Crystal record: BeCd3TeSe3 (R3m)

This crystal was built from BeCd3Se4 (P-43m) by replacing 25% of the Se by Te in an ordered pattern.

Method
HSE06: hybrid DFT (our DFT code), gave the structure
r2SCAN: meta-GGA DFT (our DFT code), relaxed for itself
Hartree-Fock+SOC: Hartree-Fock theory (our DFT code), relaxed for itself

Computing times, on virtual CPUs of a shared AMD EPYC server
Method | k-points | One run
HSE06 (our DFT code) | 4×4×4 | 88 s on 2 CPUs
r2SCAN (our DFT code) | 4×4×4 | 38 s on 1 CPU
MS2 (GPAW) | 4×4×4 | not given
Hartree-Fock+SOC (our DFT code) | 3×3×3 | 4.2 min on 8 CPUs
One run is the wall time to compute the 8-atom cell from scratch, at fixed geometry with those k-points, plus any analysis of its bands, orbitals and charges, which differs between methods. Semilocal runs correct the energies, forces and stresses of Hartree-Fock+SOC (our DFT code) for a coarse k-mesh, and a single run's time leaves them out.

Hartree-Fock is exact exchange with no correlation, and so no screening. Hartree-Fock typically makes a semiconductor's gap 5.9 eV too wide.

Structure
The crystal is trigonal (R3m). Its primitive cell in POSCAR format:
BeCd3TeSe3
1.0
5.9971 0.0291 0.0291
0.0291 5.9971 0.0291
0.0291 0.0291 5.9971
Be Te Se Cd
1 1 3 3
Direct
0.9876 0.9876 0.9876
0.2236 0.2236 0.2236
0.2227 0.7747 0.7747
0.7747 0.7747 0.2227
0.7747 0.2227 0.7747
0.9968 0.51 0.51
0.51 0.9968 0.51
0.51 0.51 0.9968

Properties
Property | HSE06 | r2SCAN | Hartree-Fock+SOC
Band gap (eV) | 1.85 | 1.44 | 7.12
Formation energy (eV/atom) | −0.694 | −0.688 | n/a
Volume per atom (Å³) | 26.96 | 26.94 | 29.11
Bulk modulus (GPa) | n/a | n/a | 49
Harmonic-mean electron mass (m_e) | n/a | 0.136 | n/a
Harmonic-mean hole mass (m_e) | n/a | 0.36 | n/a

In HSE06 the gap is direct. The machine-learned potential MACE-MPA-0+D3(BJ) disagrees on the formation energy, giving −0.503 eV/atom.

Stability
At 0 K, HSE06 finds no imaginary vibration at the zone centre. Its HSE06 energy of mixing from BeCd3Se4 and BeCd3Te4 in the P-43m structure is +14 meV/atom.